Relaxed structures: YAuCuSi2

The outermost plane of Au on both faces of a (100) film of YAuCuSi2 was replaced by Pd, Ag or Cd. The film has 25 atoms in its cell. They relaxed, at the in-plane lattice that an earlier step gave it.

A (100) film of YAuCuSi2, about 10 Å thick, relaxed in PBEsol:
25
Lattice="4.0331 0 0 0 10.1963 0 0 0 21.0668" pbc="T T F"
Si 2.017 1.236 6.262
Si 2.017 9.08 6.406
Au 0 7.734 6.542
Cu 0 2.392 6.626
Y 2.017 5.116 6.7
Y 0 0.007 8.525
Au 2.017 2.487 8.508
Si 0 3.926 8.488
Si 0 6.254 8.477
Cu 2.017 7.68 8.518
Si 2.017 1.134 10.533
Cu 0 2.565 10.533
Y 2.017 5.083 10.533
Au 0 7.614 10.533
Si 2.017 9.035 10.533
Y 0 0.007 12.542
Cu 2.017 7.68 12.549
Au 2.017 2.487 12.559
Si 0 3.926 12.578
Si 0 6.254 12.59
Cu 0 2.392 14.44
Y 2.017 5.116 14.367
Au 0 7.734 14.524
Si 2.017 9.08 14.661
Si 2.017 1.236 14.805

A (100) film of YAuCuSi2, about 10 Å thick, relaxed in r2SCAN:
25
Lattice="4.0331 0 0 0 10.1963 0 0 0 21.0668" pbc="T T F"
Si 2.017 1.233 6.221
Si 2.017 9.078 6.345
Au 0 7.721 6.497
Cu 0 2.393 6.586
Y 2.017 5.121 6.635
Y 0 0.003 8.491
Au 2.017 2.483 8.492
Si 0 3.931 8.454
Si 0 6.257 8.451
Cu 2.017 7.693 8.496
Si 2.017 1.135 10.533
Cu 0 2.577 10.533
Y 2.017 5.078 10.533
Au 0 7.6 10.533
Si 2.017 9.038 10.533
Y 0 0.003 12.575
Au 2.017 2.483 12.575
Si 0 3.931 12.613
Si 0 6.257 12.616
Cu 2.017 7.693 12.571
Y 2.017 5.121 14.432
Cu 0 2.393 14.481
Au 0 7.721 14.57
Si 2.017 9.078 14.722
Si 2.017 1.233 14.846

A (100) film of YAuCuSi2, about 10 Å thick, with Pd for the outermost Au, relaxed in PBEsol:
25
Lattice="4.0331 0 0 0 10.1963 0 0 0 21.5458" pbc="T T F"
Si 2.017 1.228 6.523
Si 2.017 9.05 6.637
Cu 0 2.411 6.889
Pd 0 7.786 6.87
Y 2.017 5.117 6.951
Si 0 6.285 8.685
Cu 2.017 7.677 8.708
Au 2.017 2.485 8.759
Si 0 3.935 8.752
Y 0 10.17 8.751
Si 2.017 1.113 10.773
Cu 0 2.547 10.773
Y 2.017 5.095 10.773
Au 0 7.597 10.773
Si 2.017 9.012 10.773
Au 2.017 2.485 12.787
Si 0 3.935 12.794
Cu 2.017 7.677 12.838
Y 0 10.17 12.794
Si 0 6.285 12.86
Y 2.017 5.117 14.595
Cu 0 2.411 14.657
Pd 0 7.786 14.676
Si 2.017 9.05 14.909
Si 2.017 1.228 15.023

A (100) film of YAuCuSi2, about 10 Å thick, with Pd for the outermost Au, relaxed in r2SCAN:
25
Lattice="4.0331 0 0 0 10.1963 0 0 0 21.5458" pbc="T T F"
Si 2.017 1.23 6.484
Si 2.017 9.055 6.575
Cu 0 2.418 6.849
Pd 0 7.779 6.824
Y 2.017 5.113 6.893
Au 2.017 2.478 8.746
Si 0 3.937 8.721
Si 0 6.286 8.659
Cu 2.017 7.685 8.676
Y 0 10.165 8.725
Si 2.017 1.11 10.773
Cu 0 2.557 10.773
Y 2.017 5.095 10.773
Au 0 7.584 10.773
Si 2.017 9.012 10.773
Au 2.017 2.478 12.8
Si 0 3.937 12.825
Y 0 10.165 12.821
Si 0 6.286 12.887
Cu 2.017 7.685 12.87
Cu 0 2.418 14.697
Y 2.017 5.113 14.652
Pd 0 7.779 14.722
Si 2.017 9.055 14.971
Si 2.017 1.23 15.062

A (100) film of YAuCuSi2, about 10 Å thick, with Ag for the outermost Au, relaxed in PBEsol:
25
Lattice="4.0331 0 0 0 10.1963 0 0 0 21.5458" pbc="T T F"
Si 2.017 1.294 6.524
Ag 0 7.732 6.683
Si 2.017 9.155 6.688
Cu 0 2.447 6.885
Y 2.017 5.005 6.95
Si 0 6.262 8.675
Cu 2.017 7.679 8.694
Au 2.017 2.477 8.793
Si 0 3.925 8.767
Y 0 10.195 8.758
Si 2.017 1.081 10.773
Cu 0 2.545 10.773
Y 2.017 5.106 10.773
Au 0 7.588 10.773
Si 2.017 8.986 10.773
Au 2.017 2.477 12.753
Si 0 3.925 12.779
Y 0 10.195 12.787
Si 0 6.262 12.871
Cu 2.017 7.679 12.851
Y 2.017 5.005 14.596
Cu 0 2.447 14.66
Ag 0 7.732 14.863
Si 2.017 9.155 14.858
Si 2.017 1.294 15.022

A (100) film of YAuCuSi2, about 10 Å thick, with Ag for the outermost Au, relaxed in r2SCAN:
25
Lattice="4.0331 0 0 0 10.1963 0 0 0 21.5458" pbc="T T F"
Si 2.017 1.301 6.489
Ag 0 7.721 6.62
Si 2.017 9.167 6.625
Cu 0 2.458 6.846
Y 2.017 4.986 6.887
Si 0 6.262 8.645
Si 0 3.928 8.739
Cu 2.017 7.69 8.659
Y 0 10.19 8.723
Au 2.017 2.471 8.783
Si 2.017 1.077 10.773
Cu 0 2.559 10.773
Y 2.017 5.106 10.773
Au 0 7.575 10.773
Si 2.017 8.986 10.773
Au 2.017 2.471 12.763
Si 0 3.928 12.807
Y 0 10.19 12.823
Si 0 6.262 12.901
Cu 2.017 7.69 12.887
Cu 0 2.458 14.7
Y 2.017 4.986 14.658
Ag 0 7.721 14.926
Si 2.017 9.167 14.921
Si 2.017 1.301 15.057

A (100) film of YAuCuSi2, about 10 Å thick, with Cd for the outermost Au, relaxed in PBEsol:
25
Lattice="4.0331 0 0 0 10.1963 0 0 0 21.5458" pbc="T T F"
Cd 0 7.565 6.196
Si 2.017 1.292 6.523
Si 2.017 9.145 6.78
Cu 0 2.465 6.886
Y 2.017 5.035 6.902
Si 0 6.31 8.654
Cu 2.017 7.685 8.719
Y 0 10.182 8.741
Au 2.017 2.503 8.789
Si 0 3.959 8.76
Si 2.017 1.106 10.773
Cu 0 2.539 10.773
Y 2.017 5.117 10.773
Au 0 7.597 10.773
Si 2.017 9.009 10.773
Au 2.017 2.503 12.757
Si 0 3.959 12.786
Cu 2.017 7.685 12.827
Y 0 10.182 12.805
Si 0 6.31 12.892
Y 2.017 5.035 14.644
Cu 0 2.465 14.66
Si 2.017 9.145 14.765
Si 2.017 1.292 15.023
Cd 0 7.565 15.35

A (100) film of YAuCuSi2, about 10 Å thick, with Cd for the outermost Au, relaxed in r2SCAN:
25
Lattice="4.0331 0 0 0 10.1963 0 0 0 21.5458" pbc="T T F"
Cd 0 7.544 6.064
Si 2.017 1.286 6.492
Si 2.017 9.148 6.723
Cu 0 2.469 6.849
Y 2.017 5.038 6.827
Si 0 6.315 8.624
Si 0 3.968 8.723
Cu 2.017 7.697 8.677
Y 0 10.171 8.7
Au 2.017 2.502 8.777
Si 2.017 1.104 10.773
Cu 0 2.553 10.773
Y 2.017 5.12 10.773
Au 0 7.585 10.773
Si 2.017 9.009 10.773
Au 2.017 2.502 12.768
Si 0 3.968 12.823
Y 0 10.171 12.846
Si 0 6.315 12.921
Cu 2.017 7.697 12.868
Cu 0 2.469 14.697
Y 2.017 5.038 14.718
Si 2.017 9.148 14.823
Si 2.017 1.286 15.053
Cd 0 7.544 15.482
